GeHf2Te3 (P-3m1)

GeHf2Te3 was built from InSn2Te3 (P-3m1) by replacing In by Ge, then replacing Sn by Hf.

How was it computed?
The geometry is from PBEsol (our DFT code, 420 eV cutoff) under symmetry constraints. Values from the hybrid HSE06 (our DFT code) and r2SCAN (GPAW) follow a separate relaxation.

Computing times, on virtual CPUs of a shared AMD EPYC server
Method | k-points | One run
PBEsol (our DFT code) | 10×10×4 | 51 s on 1 CPU
r2SCAN (GPAW) | 10×10×4 | not given
HLE17 (VASP) | 10×10×4 | not given
HSE06 (our DFT code) | 10×10×4 | 77 s on 8 CPUs
One run is the wall time to compute the 6-atom cell from scratch, at fixed geometry with those k-points, plus any analysis of its bands, orbitals and charges, which differs between methods.

The cell's proportions changed by 40% as it relaxed. A machine-learned potential finds that this structure, once disturbed, distorts and gains at least 213 meV per atom. HSE06 tends to make a metal's bands too wide and its moments too large, so a GGA is often nearer to measurement. The density of states is a broadened average over interpolated bands, and can be 20% or more from the value at the Fermi level itself.

Where are the atoms?
{"space_group": "P-3m1 (No. 164)", "abc_angstrom": [3.654, 3.654, 12.606], "angles": [90, 90, 120], "sites": [["Ge", "1a", 0, 0, 0], ["Hf", "2d", 0.3333, 0.6667, 0.3415], ["Te", "1b", 0, 0, 0.5], ["Te", "2d", 0.6667, 0.3333, 0.1882]]}

What is known of its stability?
At 0 K, PBEsol finds no imaginary vibration at the zone centre, though local-orbital optB88-vdW in the program CP2K finds it unstable, with imaginary vibration at the zone centre (down to 26i cm⁻¹).

What does the calculation predict?
Property | PBEsol | HSE06 | r2SCAN
Formation energy (eV/atom) | −0.282 | −0.273 | −0.250
Volume per atom (Å³) | 24.30 | 25.53 | 25.94
Bulk modulus (GPa) | 54 | 43 | n/a
Density of states at E_F (states/eV per atom) | 0.71 | 0.54 | 0.65
Shear modulus (GPa) | 22 | 16 | n/a
Debye temperature from elasticity (K) | 176 | 154 | n/a

It has no band gap in PBEsol. It has none in HSE06 either. The machine-learned potential PET-OMat-S has no result, as it relaxes the crystal to another structure.